Computed properties of Zn2Hg3SSe4 (R3m)

Zn2Hg3SSe4 was derived from Mg2Cd3SSe4 (R3m; itself made from CdSe by substitution) by replacing Cd by Hg, then replacing Mg by Zn.

We optimised the atoms and lattice with plane-wave r2SCAN in VASP, keeping the symmetry. We then ran the hybrid HSE06 (VASP) on the result. For comparison we relaxed it with PBEsol (VASP) and the machine-learned potential MACE-MPA-0.

Computing times, on virtual CPUs of a shared Intel Xeon server
Method | k-points | One run
r2SCAN (VASP) | 7×7×2 | 3.8 min on 6 CPUs
PBEsol (VASP) | 7×7×2 | 3.4 min on 1 CPU
HSE12s (VASP) | 4×4×1 | 3.7 min on 8 CPUs
HSE06 (VASP) | 4×4×1 | 3 min on 8 CPUs
MACE-MPA-0 | n/a | under 1 s on 1 CPU
One run is the wall time to compute the 10-atom cell from scratch, at fixed geometry with those k-points, plus any analysis of its bands, orbitals and charges, which differs between methods.

Spin-orbit coupling is left out of the properties listed below, though the crystal holds Hg. The formation energy's elemental references include the S8 molecule.

Band gap (eV): r2SCAN gives 0.00, HSE06 gives 0.48, PBEsol gives 0.00
Formation energy (eV/atom): r2SCAN gives −0.442, PBEsol gives −0.352, MACE-MPA-0 gives −0.371
Volume per atom (Å³): r2SCAN gives 26.05, PBEsol gives 25.56, MACE-MPA-0 gives 27.14
Bulk modulus (GPa): MACE-MPA-0 gives 44

It has no band gap in r2SCAN. mBJ in the program VASP has no result, as it failed a test of convergence.

At 0 K, MACE-MPA-0 finds no imaginary vibration in a supercell of 40 atoms.

Trigonal, R3m (No. 160, hexagonal axes), with a = 4.166 Å, c = 51.997 Å
Zn 3a (0, 0, 0.9984), 3a (0, 0, 0.2032)
S 3a (0, 0, 0.5481)
Se 3a (0, 0, 0.3457), 3a (0, 0, 0.7513), 3a (0, 0, 0.1562), 3a (0, 0, 0.9515)
Hg 3a (0, 0, 0.3966), 3a (0, 0, 0.8019), 3a (0, 0, 0.5970)